Relaxed structures: PbBiO2Cl

In PbBiO2Cl, every Pb atom was replaced by Sr, Cd or Ba. Each began in the structure of PbBiO2Cl, and the atoms and the lattice relaxed within its symmetry.

SrBiO2Cl (Cmcm), relaxed in PBEsol (Quantum ESPRESSO):
{"group": "Cmcm", "cell": {"a": 5.692, "b": 12.291, "c": 5.601}, "sites": [["Bi", "4c", 0, 0.0838, 0.75], ["Cl", "4c", 0, 0.2554, 0.25], ["O", "8e", 0.2365, 0, 0], ["Sr", "4c", 0, 0.3905, 0.75]]}

CdBiO2Cl (Cmcm), unstable to distortion according to a learned potential, relaxed in PBEsol (Quantum ESPRESSO):
{"group": "Cmcm", "cell": {"a": 5.635, "b": 11.528, "c": 5.487}, "sites": [["Bi", "4c", 0, 0.0995, 0.75], ["Cd", "4c", 0, 0.4179, 0.75], ["Cl", "4c", 0, 0.2618, 0.25], ["O", "8e", 0.2359, 0, 0]]}

BaBiO2Cl (Cmcm), relaxed in PBEsol (Quantum ESPRESSO):
{"group": "Cmcm", "cell": {"a": 5.874, "b": 12.864, "c": 5.705}, "sites": [["Ba", "4c", 0, 0.3806, 0.75], ["Bi", "4c", 0, 0.0773, 0.75], ["Cl", "4c", 0, 0.2538, 0.25], ["O", "8e", 0.2292, 0, 0]]}

BaBiO2Cl (Cmcm), held on the lattice of PbBiO2Cl, relaxed in PBEsol (Quantum ESPRESSO):
{"group": "Cmcm", "cell": {"a": 5.623, "b": 12.255, "c": 5.58}, "sites": [["Ba", "4c", 0, 0.3745, 0.75], ["Bi", "4c", 0, 0.0832, 0.75], ["Cl", "4c", 0, 0.2529, 0.25], ["O", "8e", 0.2341, 0, 0]]}
